Relaxed structures: Ti6NiAl

Biaxial strain was applied to Ti6NiAl in the (001) plane. Positive strain is tensile. The atoms and the rest of the lattice relaxed, so that the only stress is the imposed one.

Ti6NiAl (Pm-3), relaxed in r2SCAN (our DFT code):
{"group": "Pm-3", "cell": {"a": 5.008}, "sites": [["Al", "1b", 0.5, 0.5, 0.5], ["Ni", "1a", 0, 0, 0], ["Ti", "6f", 0, 0.5, 0.2412]]}

Ti6NiAl (Pm-3), relaxed in PBEsol (our DFT code):
{"group": "Pm-3", "cell": {"a": 4.961}, "sites": [["Al", "1b", 0.5, 0.5, 0.5], ["Ni", "1a", 0, 0, 0], ["Ti", "6f", 0, 0.5, 0.2422]]}

Ti6NiAl (Pm-3), relaxed in optPBE-vdW (VASP):
{"group": "Pm-3", "cell": {"a": 5.027}, "sites": [["Al", "1b", 0.5, 0.5, 0.5], ["Ni", "1a", 0, 0, 0], ["Ti", "6f", 0, 0.5, 0.2436]]}

Ti6NiAl (Pm-3), relaxed in LDA (GPAW):
{"group": "Pm-3", "cell": {"a": 4.898}, "sites": [["Al", "1b", 0.5, 0.5, 0.5], ["Ni", "1a", 0, 0, 0], ["Ti", "6f", 0, 0.5, 0.2416]]}

Ti6NiAl (Pm-3), relaxed in r2SCAN+rVV10 (our DFT code):
{"group": "Pm-3", "cell": {"a": 4.994}, "sites": [["Al", "1b", 0.5, 0.5, 0.5], ["Ni", "1a", 0, 0, 0], ["Ti", "6f", 0, 0.5, 0.2408]]}

Ti6NiAl (Pm-3), relaxed in HSE06 (our DFT code):
{"group": "Pm-3", "cell": {"a": 5.005}, "sites": [["Al", "1b", 0.5, 0.5, 0.5], ["Ni", "1a", 0, 0, 0], ["Ti", "6f", 0, 0.5, 0.2411]]}

Ti6NiAl (Pm-3), -1% biaxial strain in the (001) plane, relaxed in r2SCAN (our DFT code):
{"group": "Pmmm", "cell": {"a": 4.958, "b": 4.958, "c": 5.053}, "sites": [["Al", "1h", 0.5, 0.5, 0.5], ["Ni", "1a", 0, 0, 0], ["Ti", "2j", 0.2401, 0, 0.5], ["Ti", "2o", 0.5, 0.2421, 0], ["Ti", "2r", 0, 0.5, 0.2409]]}

Ti6NiAl (Pm-3), -1% biaxial strain in the (001) plane, relaxed in PBEsol (our DFT code):
{"group": "Pmmm", "cell": {"a": 4.911, "b": 4.911, "c": 5.004}, "sites": [["Al", "1h", 0.5, 0.5, 0.5], ["Ni", "1a", 0, 0, 0], ["Ti", "2j", 0.2413, 0, 0.5], ["Ti", "2o", 0.5, 0.243, 0], ["Ti", "2r", 0, 0.5, 0.242]]}

Ti6NiAl (Pm-3), -1% biaxial strain in the (001) plane, relaxed in optPBE-vdW (VASP):
{"group": "Pmmm", "cell": {"a": 4.977, "b": 4.977, "c": 5.072}, "sites": [["Al", "1h", 0.5, 0.5, 0.5], ["Ni", "1a", 0, 0, 0], ["Ti", "2j", 0.2428, 0, 0.5], ["Ti", "2o", 0.5, 0.2444, 0], ["Ti", "2r", 0, 0.5, 0.2435]]}

Ti6NiAl (Pm-3), -1% biaxial strain in the (001) plane, relaxed in r2SCAN+rVV10 (our DFT code):
{"group": "Pmmm", "cell": {"a": 4.944, "b": 4.944, "c": 5.037}, "sites": [["Al", "1h", 0.5, 0.5, 0.5], ["Ni", "1a", 0, 0, 0], ["Ti", "2j", 0.2398, 0, 0.5], ["Ti", "2o", 0.5, 0.2417, 0], ["Ti", "2r", 0, 0.5, 0.2405]]}

Ti6NiAl (Pm-3), -1% biaxial strain in the (001) plane, relaxed in HSE06 (our DFT code):
{"group": "Pmmm", "cell": {"a": 4.955, "b": 4.955, "c": 5.051}, "sites": [["Al", "1h", 0.5, 0.5, 0.5], ["Ni", "1a", 0, 0, 0], ["Ti", "2j", 0.2395, 0, 0.5], ["Ti", "2o", 0.5, 0.242, 0], ["Ti", "2r", 0, 0.5, 0.241]]}

Ti6NiAl (Pm-3), -0.5% biaxial strain in the (001) plane, relaxed in r2SCAN (our DFT code):
{"group": "Pmmm", "cell": {"a": 4.983, "b": 4.983, "c": 5.03}, "sites": [["Al", "1h", 0.5, 0.5, 0.5], ["Ni", "1a", 0, 0, 0], ["Ti", "2j", 0.2406, 0, 0.5], ["Ti", "2o", 0.5, 0.2416, 0], ["Ti", "2r", 0, 0.5, 0.241]]}

Ti6NiAl (Pm-3), -0.5% biaxial strain in the (001) plane, relaxed in PBEsol (our DFT code):
{"group": "Pmmm", "cell": {"a": 4.936, "b": 4.936, "c": 4.982}, "sites": [["Al", "1h", 0.5, 0.5, 0.5], ["Ni", "1a", 0, 0, 0], ["Ti", "2j", 0.2418, 0, 0.5], ["Ti", "2o", 0.5, 0.2426, 0], ["Ti", "2r", 0, 0.5, 0.2421]]}

Ti6NiAl (Pm-3), -0.5% biaxial strain in the (001) plane, relaxed in optPBE-vdW (VASP):
{"group": "Pmmm", "cell": {"a": 5.002, "b": 5.002, "c": 5.05}, "sites": [["Al", "1h", 0.5, 0.5, 0.5], ["Ni", "1a", 0, 0, 0], ["Ti", "2j", 0.2432, 0, 0.5], ["Ti", "2o", 0.5, 0.244, 0], ["Ti", "2r", 0, 0.5, 0.2436]]}

Ti6NiAl (Pm-3), -0.5% biaxial strain in the (001) plane, relaxed in r2SCAN+rVV10 (our DFT code):
{"group": "Pmmm", "cell": {"a": 4.969, "b": 4.969, "c": 5.016}, "sites": [["Al", "1h", 0.5, 0.5, 0.5], ["Ni", "1a", 0, 0, 0], ["Ti", "2j", 0.2403, 0, 0.5], ["Ti", "2o", 0.5, 0.2412, 0], ["Ti", "2r", 0, 0.5, 0.2406]]}

Ti6NiAl (Pm-3), -0.5% biaxial strain in the (001) plane, relaxed in HSE06 (our DFT code):
{"group": "Pmmm", "cell": {"a": 4.98, "b": 4.98, "c": 5.028}, "sites": [["Al", "1h", 0.5, 0.5, 0.5], ["Ni", "1a", 0, 0, 0], ["Ti", "2j", 0.2403, 0, 0.5], ["Ti", "2o", 0.5, 0.2416, 0], ["Ti", "2r", 0, 0.5, 0.241]]}

Ti6NiAl (Pm-3), +0.5% biaxial strain in the (001) plane, relaxed in r2SCAN (our DFT code):
{"group": "Pmmm", "cell": {"a": 4.986, "b": 5.034, "c": 5.034}, "sites": [["Al", "1h", 0.5, 0.5, 0.5], ["Ni", "1a", 0, 0, 0], ["Ti", "2j", 0.2413, 0, 0.5], ["Ti", "2o", 0.5, 0.2417, 0], ["Ti", "2r", 0, 0.5, 0.2407]]}

Ti6NiAl (Pm-3), +0.5% biaxial strain in the (001) plane, relaxed in PBEsol (our DFT code):
{"group": "Pmmm", "cell": {"a": 4.94, "b": 4.986, "c": 4.986}, "sites": [["Al", "1h", 0.5, 0.5, 0.5], ["Ni", "1a", 0, 0, 0], ["Ti", "2j", 0.2423, 0, 0.5], ["Ti", "2o", 0.5, 0.2426, 0], ["Ti", "2r", 0, 0.5, 0.2418]]}

Ti6NiAl (Pm-3), +0.5% biaxial strain in the (001) plane, relaxed in optPBE-vdW (VASP):
{"group": "Pmmm", "cell": {"a": 5.006, "b": 5.052, "c": 5.052}, "sites": [["Al", "1h", 0.5, 0.5, 0.5], ["Ni", "1a", 0, 0, 0], ["Ti", "2j", 0.2437, 0, 0.5], ["Ti", "2o", 0.5, 0.244, 0], ["Ti", "2r", 0, 0.5, 0.2432]]}

Ti6NiAl (Pm-3), +0.5% biaxial strain in the (001) plane, relaxed in r2SCAN+rVV10 (our DFT code):
{"group": "Pmmm", "cell": {"a": 4.973, "b": 5.019, "c": 5.019}, "sites": [["Al", "1h", 0.5, 0.5, 0.5], ["Ni", "1a", 0, 0, 0], ["Ti", "2j", 0.241, 0, 0.5], ["Ti", "2o", 0.5, 0.2413, 0], ["Ti", "2r", 0, 0.5, 0.2404]]}

Ti6NiAl (Pm-3), +0.5% biaxial strain in the (001) plane, relaxed in HSE06 (our DFT code):
{"group": "Pmmm", "cell": {"a": 4.983, "b": 5.03, "c": 5.03}, "sites": [["Al", "1h", 0.5, 0.5, 0.5], ["Ni", "1a", 0, 0, 0], ["Ti", "2j", 0.2412, 0, 0.5], ["Ti", "2o", 0.5, 0.2418, 0], ["Ti", "2r", 0, 0.5, 0.2406]]}

Ti6NiAl (Pm-3), +1% biaxial strain in the (001) plane, relaxed in r2SCAN (our DFT code):
{"group": "Pmmm", "cell": {"a": 4.965, "b": 5.059, "c": 5.059}, "sites": [["Al", "1h", 0.5, 0.5, 0.5], ["Ni", "1a", 0, 0, 0], ["Ti", "2j", 0.2415, 0, 0.5], ["Ti", "2o", 0.5, 0.2422, 0], ["Ti", "2r", 0, 0.5, 0.2403]]}

Ti6NiAl (Pm-3), +1% biaxial strain in the (001) plane, relaxed in PBEsol (our DFT code):
{"group": "Pmmm", "cell": {"a": 4.919, "b": 5.01, "c": 5.01}, "sites": [["Al", "1h", 0.5, 0.5, 0.5], ["Ni", "1a", 0, 0, 0], ["Ti", "2j", 0.2424, 0, 0.5], ["Ti", "2o", 0.5, 0.2431, 0], ["Ti", "2r", 0, 0.5, 0.2414]]}

Ti6NiAl (Pm-3), +1% biaxial strain in the (001) plane, relaxed in optPBE-vdW (VASP):
{"group": "Pmmm", "cell": {"a": 4.984, "b": 5.077, "c": 5.077}, "sites": [["Al", "1h", 0.5, 0.5, 0.5], ["Ni", "1a", 0, 0, 0], ["Ti", "2j", 0.2438, 0, 0.5], ["Ti", "2o", 0.5, 0.2445, 0], ["Ti", "2r", 0, 0.5, 0.2429]]}

Ti6NiAl (Pm-3), +1% biaxial strain in the (001) plane, relaxed in LDA (GPAW):
{"group": "Pmmm", "cell": {"a": 4.856, "b": 4.947, "c": 4.947}, "sites": [["Al", "1h", 0.5, 0.5, 0.5], ["Ni", "1a", 0, 0, 0], ["Ti", "2j", 0.242, 0, 0.5], ["Ti", "2o", 0.5, 0.2424, 0], ["Ti", "2r", 0, 0.5, 0.2409]]}

Ti6NiAl (Pm-3), +1% biaxial strain in the (001) plane, relaxed in r2SCAN+rVV10 (our DFT code):
{"group": "Pmmm", "cell": {"a": 4.952, "b": 5.044, "c": 5.044}, "sites": [["Al", "1h", 0.5, 0.5, 0.5], ["Ni", "1a", 0, 0, 0], ["Ti", "2j", 0.2412, 0, 0.5], ["Ti", "2o", 0.5, 0.2418, 0], ["Ti", "2r", 0, 0.5, 0.24]]}

Ti6NiAl (Pm-3), +1% biaxial strain in the (001) plane, relaxed in HSE06 (our DFT code):
{"group": "Pmmm", "cell": {"a": 4.963, "b": 5.055, "c": 5.055}, "sites": [["Al", "1h", 0.5, 0.5, 0.5], ["Ni", "1a", 0, 0, 0], ["Ti", "2j", 0.2413, 0, 0.5], ["Ti", "2o", 0.5, 0.2423, 0], ["Ti", "2r", 0, 0.5, 0.2402]]}

Ti6NiAl (Pm-3), +1% biaxial strain in the (001) plane, other dimensions held, relaxed in r2SCAN (our DFT code):
{"group": "Pmmm", "cell": {"a": 5.008, "b": 5.059, "c": 5.059}, "sites": [["Al", "1h", 0.5, 0.5, 0.5], ["Ni", "1a", 0, 0, 0], ["Ti", "2j", 0.2415, 0, 0.5], ["Ti", "2o", 0.5, 0.2419, 0], ["Ti", "2r", 0, 0.5, 0.2409]]}

Ti6NiAl (Pm-3), +1% biaxial strain in the (001) plane, other dimensions held, relaxed in PBEsol (our DFT code):
{"group": "Pmmm", "cell": {"a": 4.961, "b": 5.01, "c": 5.01}, "sites": [["Al", "1h", 0.5, 0.5, 0.5], ["Ni", "1a", 0, 0, 0], ["Ti", "2j", 0.2424, 0, 0.5], ["Ti", "2o", 0.5, 0.2428, 0], ["Ti", "2r", 0, 0.5, 0.2419]]}

Ti6NiAl (Pm-3), +1% biaxial strain in the (001) plane, other dimensions held, relaxed in optPBE-vdW (VASP):
{"group": "Pmmm", "cell": {"a": 5.027, "b": 5.077, "c": 5.077}, "sites": [["Al", "1h", 0.5, 0.5, 0.5], ["Ni", "1a", 0, 0, 0], ["Ti", "2j", 0.2438, 0, 0.5], ["Ti", "2o", 0.5, 0.2442, 0], ["Ti", "2r", 0, 0.5, 0.2433]]}

Ti6NiAl (Pm-3), +1% biaxial strain in the (001) plane, other dimensions held, relaxed in r2SCAN+rVV10 (our DFT code):
{"group": "Pmmm", "cell": {"a": 4.994, "b": 5.044, "c": 5.044}, "sites": [["Al", "1h", 0.5, 0.5, 0.5], ["Ni", "1a", 0, 0, 0], ["Ti", "2j", 0.2412, 0, 0.5], ["Ti", "2o", 0.5, 0.2415, 0], ["Ti", "2r", 0, 0.5, 0.2405]]}

Ti6NiAl (Pm-3), +1% biaxial strain in the (001) plane, other dimensions held, relaxed in HSE06 (our DFT code):
{"group": "Pmmm", "cell": {"a": 5.005, "b": 5.055, "c": 5.055}, "sites": [["Al", "1h", 0.5, 0.5, 0.5], ["Ni", "1a", 0, 0, 0], ["Ti", "2j", 0.2414, 0, 0.5], ["Ti", "2o", 0.5, 0.2421, 0], ["Ti", "2r", 0, 0.5, 0.2409]]}
